Computed properties of MnRu5Si4 (P4/mmm)

This crystal was derived from CrRu5Si4 (P4/mmm) by replacing Cr by Mn.

Our DFT code relaxed the cell in r2SCAN, with our DFT code's soft PAW datasets, plane waves to 500 eV, Gaussian smearing of 0.1 eV. A copy was also relaxed with the hybrid HSE06 (our DFT code) and PBEsol (our DFT code).

Computing times, on virtual CPUs of a shared AMD EPYC server
Method | k-points | One run
r2SCAN (our DFT code) | 11×11×2 | 88 s on 1 CPU
PBEsol (our DFT code) | 11×11×2 | 61 s on 1 CPU
r2SCAN+SOC (VASP) | 11×11×2 | not given
mBEEF (VASP) | 11×11×2 | not given
HSE06 (our DFT code) | 10×10×2 | 49 s on 8 CPUs
PBEsol+DMFT (w2dynamics) | 12×12×2 | not given
One run is the wall time to compute the 10-atom cell from scratch, at fixed geometry with those k-points, plus any analysis of its bands, orbitals and charges, which differs between methods. DMFT's k-points and times are for primitive cells, which can have fewer atoms, and one run covers its bands and all the iterations of its loop.

r2SCAN tends to overstate a metal's moments. The formation energy's elemental references include antiferromagnetic fcc Mn. HSE06 tends to make a metal's bands too wide and its moments too large, so a GGA is often nearer to measurement. Bulk MnRu5Si4 was computed with parallel spins. At its relaxed geometry under PBEsol, the lower of two antiparallel starts ends about 135 meV per magnetic atom lower, so the moment, gap and stability given are not the ground state's.

The crystal is tetragonal (P4/mmm). Its primitive cell in JSON:
{"lattice_angstrom": [[2.9216, 0.0, 0.0], [0.0, 2.9216, 0.0], [0.0, 0.0, 14.7838]], "species": ["Si", "Si", "Si", "Si", "Mn", "Ru", "Ru", "Ru", "Ru", "Ru"], "fractional": [[0.0, 0.0, 0.2], [0.0, 0.0, 0.8], [0.0, 0.0, 0.4005], [0.0, 0.0, 0.5995], [0.0, 0.0, 0.0], [0.5, 0.5, 0.5], [0.5, 0.5, 0.1117], [0.5, 0.5, 0.8883], [0.5, 0.5, 0.3049], [0.5, 0.5, 0.6951]]}

Method | Formation energy (eV/atom) | Spin moment per atom (μB) | Volume per atom (Å³) | Bulk modulus (GPa)
r2SCAN | −0.591 | 0.38 | 12.62 | 250
HSE06 | −0.740 | 0.42 | 12.58 | n/a
PBEsol | −0.577 | 0.35 | 12.45 | 264

It has no band gap in r2SCAN. It has none in HSE06 either. Dynamical mean-field theory (PBEsol+DMFT in w2dynamics; U = 6 eV and J = 0.76 eV on Mn d; U = 4.7 eV and J = 0.62 eV on Ru d) describes the paramagnet at 600 K. Such results depend on U and J. The paramagnet is a bad metal, in which d electrons of Mn scatter too strongly to form quasiparticles, so it has no mass enhancement. It has unscreened d moments of up to 3.5 μB.

At 0 K, PBEsol finds no imaginary vibration at the zone centre.